Lu4Fe13C4 (Cmmm)

The starting structure is that of Lu4Ni13C4 (Cmmm), with Ni replaced by Fe.

Method
VASP relaxed the atoms and the lattice in PBE, with PBE PAW potentials (C, Fe_pv, Lu_3), a 520 eV cutoff, Gaussian smearing of 0.1 eV and 3×3×7 k-points along the computed cell's own vectors. The spins are collinear and spin–orbit coupling is left out, so no moment has an orbital part. An atom's moment is the part within a sphere round it, so the atoms' moments needn't add up to the cell's. In a test, such moments on V to Ni lay typically 0.2 to 0.4 μB from measured ordered moments.

Computing times, on virtual CPUs of a shared Intel Xeon server
Method | k-points | Work | Runs | Total CPU time
PBE (VASP) | 3×3×7 | 1 cell of 21 atoms, relaxed | 5 | 16 h
A total includes any relaxation, mostly from another method's geometry, and further runs for band edges, spin states, other properties or references, whose cells and meshes can differ.

The PBE formation energy is against the pure elements, each relaxed by the same method, and has no fitted corrections. In a test on known compounds, such values lay typically 0.05 eV per atom from measured enthalpies, and over 0.18 in one case of ten. It doesn't show whether the crystal is stable against other compounds.

Results
Net spin moment of the 21-atom cell: PBE gives 22.49 μB
Formation energy: PBE gives −0.085 eV/atom
Volume: PBE gives 13.00 Å³ per atom

In PBE the state given has parallel spins, and no gap or one of under 0.1 eV. Its spins started with sizes of 3 μB on Fe. The crystal was first relaxed from a start with parallel spins, and one other pattern of signs was then tried at that geometry. That ended with much the same moments as the first. An order that wasn't tried may lie lower. The relaxation kept the symmetry of the atoms and their starting spins. Any distortions of under 0.02 Å were then averaged out.

Structure
The crystal is orthorhombic (Cmmm). Its 21-atom cell in fractional coordinates:
a, b, c = 8.406, 8.406, 3.863 Å; α, β, γ = 90°, 90°, 90.95°
C 0.5 0 0.5
C 0 0.5 0.5
C 0.9415 0.0585 0.5
C 0.0585 0.9415 0.5
Fe 0.5 0.5 0.5
Fe 0.7138 0.0716 0.5
Fe 0.2862 0.9284 0.5
Fe 0.9284 0.2862 0.5
Fe 0.0716 0.7138 0.5
Fe 0.5 0 0
Fe 0 0.5 0
Fe 0.5786 0.7885 0.5
Fe 0.4214 0.2115 0.5
Fe 0.2115 0.4214 0.5
Fe 0.7885 0.5786 0.5
Fe 0.6241 0.6241 0
Fe 0.3759 0.3759 0
Lu 0.3031 0.6969 0
Lu 0.6969 0.3031 0
Lu 0.8583 0.8583 0
Lu 0.1417 0.1417 0

Spin moments in μB, in the same order of atoms:
PBE: −0.12 −0.12 −0.05 −0.05 2.24 1.44 1.44 1.44 1.44 2.18 2.18 1.92 1.92 1.92 1.92 2.11 2.11 −0.32 −0.32 −0.20 −0.20